Computed properties of HfPd4In3 (I4/mmm)

The starting structure is a calculated one from the Alexandria database (agm005966038).

The geometry is from r2SCAN (our DFT code, 500 eV cutoff) under symmetry constraints. Values from PBEsol (our DFT code) and the machine-learned potential SevenNet-0 follow a separate relaxation.

Computing times, on virtual CPUs of a shared AMD EPYC server
Method | k-points | One run
r2SCAN (our DFT code) | 9×9×9 | 95 s on 1 CPU
r2SCAN (VASP) | 9×9×9 | not given
PBEsol (our DFT code) | 9×9×9 | 63 s on 1 CPU
HSE06 (our DFT code) | 9×9×9 | 66 s on 16 CPUs
HISS (our DFT code) | 9×9×9 | 92 s on 16 CPUs
SevenNet-0 | n/a | under 1 s on 1 CPU
One run is the wall time to compute the 8-atom cell from scratch, at fixed geometry with those k-points, plus any analysis of its bands, orbitals and charges, which differs between methods.

The density of states is a broadened average over interpolated bands, and can be 20% or more from the value at the Fermi level itself.

The crystal is tetragonal (I4/mmm). Its primitive cell in extended XYZ format, in Å:
8
Lattice="4.6568 0 0 0 4.6568 0 2.3284 -2.3284 6.4648" pbc="T T T"
Pd 4.657 2.328 1.584
Pd 2.328 0 4.881
Pd 2.328 0 1.584
Pd 4.657 2.328 4.881
In 2.328 2.328 0
In 4.657 0 3.241
In 2.328 2.328 3.224
Hf 0 0 0

Property | r2SCAN | PBEsol | SevenNet-0
Formation energy (eV/atom) | −0.660 | −0.627 | −0.601
Volume per atom (Å³) | 17.52 | 17.20 | 18.05
Bulk modulus (GPa) | n/a | 147 | 129
Density of states at E_F (states/eV per atom) | 0.25 | 0.26 | n/a
Shear modulus (GPa) | n/a | 46 | 19
Debye temperature from elasticity (K) | n/a | 261 | 169
Highest phonon at Γ (cm⁻¹) | n/a | 167 | 157

It has no band gap in r2SCAN. It has none in HSE06 or HISS either.

At 0 K, PBEsol finds no imaginary vibration at the zone centre, though SevenNet-0 finds it unstable, with imaginary vibration in a supercell of 32 atoms (down to 32i cm⁻¹).